Mn3Co3Ni4 (P4mm)

The starting structure is that of Fe3Ni2 (P4/mmm), with Fe replaced by equal parts of Mn and Co in one ordered arrangement.

How was it computed?
VASP relaxed the cell in PBE, with PBE PAW potentials (Mn_pv, Co, Ni), a 500 eV cutoff, Gaussian smearing of 0.1 eV. That geometry also served for SCAN (VASP). A copy was also relaxed with the machine-learned potential MACE-MPA-0.

Computing times, on virtual CPUs of a shared server
Method | k-points | One run
PBE (VASP) | 13×13×2 | 3 min on 16 CPUs
SCAN (VASP) | 13×13×2 | 20 min on 16 CPUs
MACE-MPA-0 | n/a | under 1 s on 1 CPU
One run is the wall time to compute the 10-atom cell from scratch, at fixed geometry with those k-points, plus any analysis of its bands, orbitals and charges, which differs between methods.

The density of states is a broadened average over interpolated bands, and can be 20% or more from the value at the Fermi level itself. The formation energy's elemental references include antiferromagnetic fcc Mn. The spins were started parallel, and another order may lie lower.

Where are the atoms?
The crystal is tetragonal (P4mm). Its primitive cell in POSCAR format:
Mn3Co3Ni4
1.0
2.4745 0 0
0 2.4745 0
0 0 17.9283
Mn Co Ni
3 3 4
Direct
0 0 0.9026
0 0 0.2986
0 0 0.4996
0 0 0.0972
0 0 0.7012
0.5 0.5 0.0012
0.5 0.5 0.1977
0.5 0.5 0.3989
0.5 0.5 0.6014
0.5 0.5 0.8015

What does the calculation predict?
Formation energy (eV/atom): PBE gives 0.040, MACE-MPA-0 gives 0.015
Spin moment per atom (μB): PBE gives 1.15, SCAN gives 1.87
Volume per atom (Å³): PBE gives 10.98, MACE-MPA-0 gives 11.47
Bulk modulus (GPa): MACE-MPA-0 gives 129
Density of states at E_F (states/eV per atom): PBE gives 1.36, SCAN gives 0.66

It has no band gap in PBE, and the states at the Fermi level are mainly Mn d, Co d and Ni d. The force field MEAM disagrees on the bulk modulus, giving 178 GPa. LDA in the program GPAW has no result, as it didn't converge within the allowed steps.

What is known of its stability?
At 0 K, MACE-MPA-0 finds no imaginary vibration at the zone centre. In PBE it is unstable against its elements.